Crystal record: Na2Nb2O3S3 (R3)

Na2Nb2O3S3 was built from Na2Ta2O3S3 (R3; itself made from LiNbO3 by substitution) by replacing Ta by Nb.

How was it computed?
The geometry is from PBE (420 eV cutoff) under symmetry constraints. Single-point runs followed with the hybrid HSE06. Values from the machine-learned potential SevenNet-l3i5 follow a separate relaxation.

Computing times, on virtual CPUs of a shared Intel Xeon (Granite Rapids) server
Method | k-points | One run
PBE | 7×7×7 | 2.2 min on 1 CPU
r2SCAN | 7×7×7 | 93 s on 1 CPU
HSE06 | 4×4×4 | 95 s on 4 CPUs
SevenNet-l3i5 | n/a | under 1 s on 1 CPU
One run is the wall time to compute the 10-atom cell from scratch, at fixed geometry with those k-points, plus any analysis of its bands, orbitals and charges, which differs between methods.

A machine-learned potential finds that this structure, once disturbed, distorts and gains at least 68 meV per atom. The formation energy's elemental references include the S8 molecule. In PBE, the conduction edge lies off the points of symmetry and was only roughly located, which at times puts the electron mass 10% or more off. In PBE, the valence edge lies off the points of symmetry and was only roughly located, which at times puts the hole mass 10% or more off.

Where are the atoms?
The crystal is trigonal (R3). Its primitive cell in extended XYZ format, in Å:
10
Lattice="3.0376 1.7538 5.3479 -3.0376 1.7538 5.3479 0 -3.5076 5.3479" pbc="T T T"
O 0.341 -1.711 6.948
O 1.311 1.151 6.948
O -1.652 0.56 6.948
Na 0 0 12.139
Na 0 0 3.278
S -1.116 -1.369 9.684
S -0.628 1.651 9.684
S 1.744 -0.282 9.684
Nb 0 0 0.151
Nb 0 0 7.637

What is known of its stability?
At 0 K, SevenNet-l3i5 finds it unstable, with imaginary vibration at the zone centre (down to 44i cm⁻¹).

What does the calculation predict?
Property | Method and value
Band gap (eV) | PBE gives 1.12, HSE06 gives 1.88
Formation energy (eV/atom) | PBE gives −1.569
Volume per atom (Å³) | PBE gives 17.09, SevenNet-l3i5 gives 16.87
Harmonic-mean electron mass (m_e) | PBE gives 0.951
Harmonic-mean hole mass (m_e) | PBE gives 0.91

In PBE the gap is indirect; the valence edge is mainly S p; the conduction edge is mainly Nb d.